Relaxed structures: RbKAuP

One point defect at a time was put into RbKAuP: Au vacancy; K-on-Au antisite; K interstitial. The perfect cell has 32 atoms. Its lattice was held, and the atoms relaxed.

A neutral Au vacancy in RbKAuP (Amm2), 32-atom cell, spin-polarized, relaxed in r2SCAN:
31
Lattice="6.3241 0 -7.4876 6.3241 0 7.4876 0 -10.0543 0" pbc="T T T"
P 6.14 0 -4.398
Rb 6.326 -6.753 -3.753
Rb 6.326 -3.302 -3.753
Au 7.856 0 -2.729
Au 4.554 0 -2.583
K 3.211 -6.762 -1.493
K 9.503 -6.743 -1.541
K 3.211 -3.292 -1.493
K 9.503 -3.311 -1.541
P 9.501 0 -0.983
P 6.334 -5.027 -0.725
P 3.176 0 -0.687
Rb 0.06 -8.364 -0.046
Rb 6.348 -8.344 -0.015
Rb 0.06 -1.69 -0.046
Rb 6.348 -1.71 -0.015
Au 1.598 -5.027 1.071
Au 4.749 -5.027 1.077
Au 7.926 -5.027 1.068
Au 11.057 -5.027 1.073
K 3.212 -8.347 2.205
K 3.212 -1.707 2.205
K 9.433 -8.365 2.256
K 9.433 -1.689 2.256
P 3.171 -5.027 2.887
P 9.487 -5.027 2.895
P 6.268 0 2.917
Rb 6.328 -6.766 3.734
Rb 6.328 -3.289 3.734
Au 4.824 0 4.761
P 6.327 -5.027 6.769

A neutral Au vacancy in RbKAuP (Amm2), 32-atom cell, spin-polarized, relaxed in PBEsol (doubtful):
31
Lattice="6.2073 0 -7.4472 6.2073 0 7.4472 0 -9.9769 0" pbc="T T T"
P 6.103 0 -4.434
Rb 6.217 -6.706 -3.723
Rb 6.217 -3.271 -3.723
Au 7.737 0 -2.687
Au 4.579 0 -2.58
K 3.166 -6.71 -1.498
K 9.319 -6.707 -1.534
K 3.166 -3.267 -1.498
K 9.319 -3.269 -1.534
P 9.304 0 -0.865
P 6.217 -4.988 -0.735
P 3.16 0 -0.725
Rb 0.049 -8.29 -0.058
Rb 0.049 -1.687 -0.058
Rb 6.253 -8.264 0.016
Rb 6.253 -1.713 0.016
Au 1.561 -4.988 1.059
Au 4.66 -4.988 1.073
Au 7.776 -4.988 1.07
Au 10.857 -4.988 1.068
K 3.102 -8.264 2.167
K 9.291 -8.283 2.236
K 3.102 -1.713 2.167
K 9.291 -1.694 2.236
P 3.104 -4.988 2.884
P 9.314 -4.988 2.897
P 6.068 0 2.91
Rb 6.193 -6.716 3.718
Rb 6.193 -3.261 3.718
Au 4.624 0 4.74
P 6.206 -4.988 6.706

A neutral K-on-Au antisite in RbKAuP (Amm2), 32-atom cell, relaxed in r2SCAN:
32
Lattice="6.3241 0 -7.4876 6.3241 0 7.4876 0 -10.0543 0" pbc="T T T"
P 6.318 0 -4.438
Rb 6.37 -6.754 -3.664
Rb 6.37 -3.3 -3.664
Au 4.717 0 -2.635
Au 7.892 0 -2.601
K 9.475 -6.778 -1.571
K 9.475 -3.276 -1.571
K 3.316 -6.725 -1.44
K 3.316 -3.329 -1.44
P 6.376 -5.027 -0.66
P 9.423 0 -0.718
P 3.378 0 -0.648
Rb 0.088 -8.328 0.005
Rb 0.088 -1.726 0.005
Rb 6.343 -8.356 0.102
Rb 6.343 -1.698 0.102
Au 1.527 -5.027 1.042
Au 4.724 -5.027 1.085
Au 7.971 -5.027 1.12
Au 11.052 -5.027 1.106
K 9.781 -8.173 2.001
K 9.781 -1.882 2.001
K 3.031 -8.35 2.153
K 3.031 -1.704 2.153
P 5.634 0 2.81
P 3.097 -5.027 2.857
P 9.513 -5.027 2.978
Rb 6.195 -6.748 3.668
Rb 6.195 -3.306 3.668
K 8.006 0 4.442
Au 4.655 0 4.939
P 6.245 -5.027 6.739

A neutral K-on-Au antisite in RbKAuP (Amm2), 32-atom cell, relaxed in PBEsol:
32
Lattice="6.2073 0 -7.4472 6.2073 0 7.4472 0 -9.9769 0" pbc="T T T"
P 6.202 0 -4.441
Rb 6.246 -6.709 -3.646
Rb 6.246 -3.268 -3.646
Au 4.655 0 -2.612
Au 7.743 0 -2.597
K 9.3 -6.73 -1.568
K 9.3 -3.247 -1.568
K 3.249 -6.681 -1.445
K 3.249 -3.296 -1.445
P 6.245 -4.988 -0.685
P 9.253 0 -0.715
P 3.362 0 -0.611
Rb 0.064 -8.253 0.02
Rb 0.064 -1.723 0.02
Rb 6.241 -8.282 0.105
Rb 6.241 -1.695 0.105
Au 1.509 -4.988 1.046
Au 4.635 -4.988 1.081
Au 7.816 -4.988 1.102
Au 10.861 -4.988 1.087
K 9.555 -8.122 2.001
K 9.555 -1.854 2.001
K 2.986 -8.272 2.131
K 2.986 -1.705 2.131
P 5.555 0 2.77
P 3.047 -4.988 2.871
P 9.341 -4.988 2.953
Rb 6.087 -6.698 3.651
Rb 6.087 -3.279 3.651
K 7.829 0 4.504
Au 4.555 0 4.883
P 6.156 -4.988 6.68

A neutral K interstitial in RbKAuP (Amm2), 32-atom cell, relaxed in r2SCAN:
33
Lattice="6.3241 0 -7.4876 6.3241 0 7.4876 0 -10.0543 0" pbc="T T T"
P 6.731 -10.052 -4.482
Rb 6.326 -3.263 -3.68
Rb 6.614 -6.672 -3.556
Au 4.883 -0.075 -2.939
Au 8.028 -10.009 -2.477
K 3.185 -6.677 -1.711
K 3.154 -3.387 -1.541
K 9.479 -3.195 -1.501
K 9.476 -6.703 -1.392
P 3.178 -0.112 -1.261
P 6.28 -5.068 -0.658
P 9.466 -9.956 -0.524
Rb 0.543 -8.412 -0.234
Rb 5.831 -8.419 -0.217
Rb 0.045 -1.77 0.053
Rb 6.268 -1.772 0.059
Au 1.631 -5.066 1.128
Au 4.685 -5.065 1.129
Au 7.882 -5.003 1.119
Au 11.077 -4.983 1.117
K 10.922 -8.14 1.881
K 8.081 -8.162 1.959
K 3.16 -1.775 2.201
K 9.486 -1.85 2.216
K 3.169 -8.322 2.292
P 9.482 -5.136 2.925
P 3.158 -5.014 3.006
P 5.917 -0.011 3.035
Rb 6.314 -3.276 3.806
Rb 6.019 -6.673 3.938
Au 7.774 -0.105 4.569
Au 4.606 -10.004 5.03
P 6.357 -5.067 6.832

A neutral K interstitial in RbKAuP (Amm2), 32-atom cell, relaxed in PBEsol:
33
Lattice="6.2073 0 -7.4472 6.2073 0 7.4472 0 -9.9769 0" pbc="T T T"
P 6.609 -0.009 -4.48
Rb 6.215 -3.235 -3.657
Rb 6.496 -6.622 -3.529
Au 4.799 -0.073 -2.913
Au 7.869 -9.94 -2.463
K 3.126 -6.616 -1.717
K 3.096 -3.342 -1.543
K 9.305 -3.177 -1.492
K 9.3 -6.659 -1.37
P 3.117 -0.103 -1.235
P 6.165 -5.028 -0.678
P 9.294 -9.88 -0.52
Rb 0.537 -8.339 -0.235
Rb 5.717 -8.348 -0.217
Rb 0.049 -1.76 0.057
Rb 6.151 -1.764 0.06
Au 1.594 -5.028 1.123
Au 4.605 -5.028 1.124
Au 7.728 -4.963 1.119
Au 10.883 -4.943 1.116
K 10.729 -8.077 1.875
K 7.922 -8.099 1.952
K 3.102 -1.778 2.191
K 9.309 -1.825 2.195
K 3.11 -8.256 2.284
P 9.308 -5.09 2.92
P 3.099 -4.98 3
P 5.804 -0.022 2.993
Rb 6.193 -3.247 3.789
Rb 5.902 -6.623 3.926
Au 7.62 -0.101 4.554
Au 4.535 -9.936 5.003
P 6.24 -5.025 6.769
